Computed properties of Cd4MgS3Te2 (R3m)

This crystal was built from Cd4HgS3Te2 (R3m; itself made from CdS by substitution) by replacing Hg by Mg.

The geometry is from r2SCAN (our DFT code, 500 eV cutoff) under symmetry constraints. Single-point runs followed with the hybrid HSE06 (VASP). Values from PBEsol (our DFT code) follow a separate relaxation.

Computing times, on virtual CPUs of a shared AMD EPYC server
Method | k-points | One run
r2SCAN (our DFT code) | 7×7×7 | 4.2 min on 1 CPU
PBEsol (our DFT code) | 7×7×7 | 1.8 min on 1 CPU
TASK (VASP) | 7×7×7 | not given
HSE06 (VASP) | 4×4×4 | not given
HISS+SOC (our DFT code) | 4×4×4 | 4.3 min on 16 CPUs
One run is the wall time to compute the 10-atom cell from scratch, at fixed geometry with those k-points, plus any analysis of its bands, orbitals and charges, which differs between methods. Semilocal runs correct the energies, forces and stresses of HISS+SOC (our DFT code) for a coarse k-mesh, and a single run's time leaves them out.

Spin-orbit coupling is left out of the properties listed below, though the crystal holds Te. The formation energy's elemental references include the S8 molecule.

data_Cd4MgS3Te2
_symmetry_space_group_name_H-M 'R3m'
_symmetry_Int_Tables_number 160
_cell_length_a 4.314
_cell_length_b 4.314
_cell_length_c 53.067
_cell_angle_alpha 90
_cell_angle_beta 90
_cell_angle_gamma 120
loop_
_atom_site_label
_atom_site_fract_x
_atom_site_fract_y
_atom_site_fract_z
S1 0 0 0.9567
S2 0 0 0.7434
S3 0 0 0.3479
Cd1 0 0 0.6092
Cd2 0 0 0.1999
Cd3 0 0 0.7912
Cd4 0 0 0.396
Te1 0 0 0.5559
Te2 0 0 0.1471
Mg1 0 0 0.0028

Property | r2SCAN | HSE06 | PBEsol
Band gap (eV) | 0.45 | 0.86 | 0.00
Formation energy (eV/atom) | −0.829 | n/a | −0.641
Volume per atom (Å³) | 28.51 | n/a | 27.80
Harmonic-mean electron mass (m_e) | 0.135 | n/a | n/a
Harmonic-mean hole mass (m_e) | 0.29 | n/a | n/a

In r2SCAN the valence edge is mainly Te p; the conduction edge is mainly Cd s. TASK in the program VASP disagrees on the band gap, giving 1.32 eV. mBJ in the program VASP has no result, as it failed a test of convergence.

At 0 K, r2SCAN finds no imaginary vibration at the zone centre.